Computed properties of BaMgLa2O5 (Immm)

The starting structure is a calculated one, made by putting other elements into a structure from the Materials Project or the Crystallography Open Database and relaxing it with the learned potential PET-OMat.

How was it computed?
r2SCAN: meta-GGA DFT (our DFT code), gave the structure
HSE06: hybrid DFT (our DFT code), at the r2SCAN geometry
PBEsol: plane-wave DFT (our DFT code), relaxed for itself

Computing times, on virtual CPUs of a shared AMD EPYC server
Method | k-points | One run
r2SCAN (our DFT code) | 6×6×6 | 44 s on 1 CPU
PBEsol (our DFT code) | 6×6×6 | 26 s on 1 CPU
OFR2 (VASP) | 6×6×6 | not given
r2SCAN+D3(BJ)-ATM (our DFT code) | 6×6×6 | 34 s on 1 CPU
TPSSh (VASP) | 4×4×4 | not given
HSE06 (our DFT code) | 4×4×4 | 86 s on 1 CPU
One run is the wall time to compute the 9-atom cell from scratch, at fixed geometry with those k-points, plus any analysis of its bands, orbitals and charges, which differs between methods.

What does the calculation predict?
Property | r2SCAN | HSE06 | PBEsol
Band gap (eV) | 3.04 | 4.02 | 2.58
Formation energy (eV/atom) | −3.312 | n/a | −3.109
Volume per atom (Å³) | 15.57 | n/a | 15.24
Bulk modulus (GPa) | n/a | n/a | 116
Harmonic-mean electron mass (m_e) | 0.852 | n/a | 0.807
Harmonic-mean hole mass (m_e) | n/a | n/a | 2.08

In r2SCAN the gap is indirect; the valence edge is mainly O p; the conduction edge is mainly La d and Ba d.

What is known of its stability?
At 0 K, r2SCAN finds a vibration that is very soft or unstable.

Where are the atoms?
The crystal is orthorhombic (Immm). Its primitive cell in JSON:
{"lattice_angstrom": [[-3.8893, 0.0, 0.0], [0.0, 6.0537, 0.0], [1.9446, -3.0268, -5.9521]], "species": ["O", "O", "O", "O", "O", "Mg", "Ba", "La", "La"], "fractional": [[0.0, 0.5, 0.0], [0.6416, 0.8826, 0.2832], [0.3584, 0.1174, 0.7168], [0.6416, 0.4006, 0.2832], [0.3584, 0.5994, 0.7168], [0.5, 0.5, 0.0], [0.0, 0.0, 0.0], [0.2041, 0.7041, 0.4083], [0.7959, 0.2959, 0.5917]]}